Relaxed structures: Mg7ZnO8

In Mg7ZnO8, every Zn atom was replaced by Cd or Hg. Each began in the structure of Mg7ZnO8, and the atoms and the lattice relaxed within its symmetry.

Mg7ZnO8 (Pmmm), relaxed in r2SCAN (VASP):
{"group": "Pmmm", "cell": {"a": 2.975, "b": 5.947, "c": 8.409}, "sites": [["Mg", "1b", 0.5, 0, 0], ["Mg", "1f", 0.5, 0.5, 0], ["Mg", "1h", 0.5, 0.5, 0.5], ["Mg", "4u", 0, 0.2501, 0.2501], ["O", "2m", 0, 0.2503, 0], ["O", "2n", 0, 0.256, 0.5], ["O", "2s", 0.5, 0, 0.2471], ["O", "2t", 0.5, 0.5, 0.25], ["Zn", "1d", 0.5, 0, 0.5]]}

Mg7ZnO8 (Pmmm), relaxed in PBEsol (VASP):
{"group": "Pmmm", "cell": {"a": 2.985, "b": 5.963, "c": 8.434}, "sites": [["Mg", "1b", 0.5, 0, 0], ["Mg", "1f", 0.5, 0.5, 0], ["Mg", "1h", 0.5, 0.5, 0.5], ["Mg", "4u", 0, 0.2498, 0.2504], ["O", "2m", 0, 0.2502, 0], ["O", "2n", 0, 0.2554, 0.5], ["O", "2s", 0.5, 0, 0.2474], ["O", "2t", 0.5, 0.5, 0.2502], ["Zn", "1d", 0.5, 0, 0.5]]}

Mg7CdO8 (Pmmm), relaxed in r2SCAN (VASP):
{"group": "Pmmm", "cell": {"a": 3.019, "b": 6.072, "c": 8.57}, "sites": [["Cd", "1d", 0.5, 0, 0.5], ["Mg", "1b", 0.5, 0, 0], ["Mg", "1f", 0.5, 0.5, 0], ["Mg", "1h", 0.5, 0.5, 0.5], ["Mg", "4u", 0, 0.2549, 0.2442], ["O", "2m", 0, 0.253, 0], ["O", "2n", 0, 0.2759, 0.5], ["O", "2s", 0.5, 0, 0.236], ["O", "2t", 0.5, 0.5, 0.2459]]}

Mg7CdO8 (Pmmm), relaxed in PBEsol (VASP):
{"group": "Pmmm", "cell": {"a": 3.027, "b": 6.083, "c": 8.586}, "sites": [["Cd", "1d", 0.5, 0, 0.5], ["Mg", "1b", 0.5, 0, 0], ["Mg", "1f", 0.5, 0.5, 0], ["Mg", "1h", 0.5, 0.5, 0.5], ["Mg", "4u", 0, 0.2544, 0.2448], ["O", "2m", 0, 0.2527, 0], ["O", "2n", 0, 0.2753, 0.5], ["O", "2s", 0.5, 0, 0.2366], ["O", "2t", 0.5, 0.5, 0.2464]]}

Mg7HgO8 (Pmmm), relaxed in PBEsol (VASP):
{"group": "Pmmm", "cell": {"a": 3.042, "b": 6.137, "c": 8.649}, "sites": [["Hg", "1d", 0.5, 0, 0.5], ["Mg", "1b", 0.5, 0, 0], ["Mg", "1f", 0.5, 0.5, 0], ["Mg", "1h", 0.5, 0.5, 0.5], ["Mg", "4u", 0, 0.2555, 0.2434], ["O", "2m", 0, 0.2535, 0], ["O", "2n", 0, 0.2848, 0.5], ["O", "2s", 0.5, 0, 0.2321], ["O", "2t", 0.5, 0.5, 0.2451]]}

Mg7CdO8 (Pmmm), held on the lattice of Mg7ZnO8, relaxed in r2SCAN (VASP):
{"group": "Pmmm", "cell": {"a": 2.975, "b": 5.947, "c": 8.409}, "sites": [["Cd", "1d", 0.5, 0, 0.5], ["Mg", "1b", 0.5, 0, 0], ["Mg", "1f", 0.5, 0.5, 0], ["Mg", "1h", 0.5, 0.5, 0.5], ["Mg", "4u", 0, 0.2547, 0.2449], ["O", "2m", 0, 0.2529, 0], ["O", "2n", 0, 0.2767, 0.5], ["O", "2s", 0.5, 0, 0.2359], ["O", "2t", 0.5, 0.5, 0.2467]]}

Mg7CdO8 (Pmmm), held on the lattice of Mg7ZnO8, relaxed in PBEsol (VASP):
{"group": "Pmmm", "cell": {"a": 2.985, "b": 5.963, "c": 8.434}, "sites": [["Cd", "1d", 0.5, 0, 0.5], ["Mg", "1b", 0.5, 0, 0], ["Mg", "1f", 0.5, 0.5, 0], ["Mg", "1h", 0.5, 0.5, 0.5], ["Mg", "4u", 0, 0.2542, 0.2454], ["O", "2m", 0, 0.2526, 0], ["O", "2n", 0, 0.276, 0.5], ["O", "2s", 0.5, 0, 0.2364], ["O", "2t", 0.5, 0.5, 0.247]]}
